Crystal record: Hf5C2Ge2Sn (R3m)

Hf5C2Ge2Sn was derived from Si5C2Ge2Sn (R3m; itself made from SiC by substitution) by replacing Si by Hf.

Method
r2SCAN: meta-GGA DFT (VASP), gave the structure
PBEsol: plane-wave DFT (VASP), relaxed for itself
PET-MAD-S 1.6: machine-learned potential, relaxed for itself

Computing times, on virtual CPUs of a shared Intel Xeon server
Method | k-points | One run
r2SCAN (VASP) | 9×9×9 | 7.5 min on 12 CPUs
PBEsol (VASP) | 9×9×9 | 8 min on 6 CPUs
rSCAN (VASP) | 9×9×9 | 31 min on 8 CPUs
PET-MAD-S 1.6 | n/a | under 1 s on 1 CPU
One run is the wall time to compute the 10-atom cell from scratch, at fixed geometry with those k-points, plus any analysis of its bands, orbitals and charges, which differs between methods.

The cell's proportions changed by 45% as it relaxed. A machine-learned potential finds that this structure, once disturbed, distorts and gains at least 221 meV per atom. The formation energy's elemental references include diamond-cubic C. The density of states is a broadened average over interpolated bands, and can be 20% or more from the value at the Fermi level itself.

Properties
Property | r2SCAN | PBEsol | PET-MAD-S 1.6
Formation energy (eV/atom) | −0.128 | −0.080 | −0.080
Volume per atom (Å³) | 20.40 | 19.86 | 20.52
Density of states at E_F (states/eV per atom) | 0.44 | 0.51 | n/a

It has no band gap in r2SCAN, and the states at the Fermi level are mainly Hf d.

Stability
At 0 K, PET-MAD-S 1.6 finds it unstable, with imaginary vibration at the zone centre (down to 47i cm⁻¹).

Structure
{"space_group": "R3m (No. 160, hexagonal axes)", "abc_angstrom": [3.354, 3.354, 62.796], "angles": [90, 90, 120], "sites": [["C", "3a", 0, 0, 0.1284], ["C", "3a", 0, 0, 0.0036], ["Hf", "3a", 0, 0, 0.0953], ["Hf", "3a", 0, 0, 0.3499], ["Hf", "3a", 0, 0, 0.5521], ["Hf", "3a", 0, 0, 0.8074], ["Hf", "3a", 0, 0, 0.9707], ["Ge", "3a", 0, 0, 0.3935], ["Ge", "3a", 0, 0, 0.8511], ["Sn", "3a", 0, 0, 0.598]]}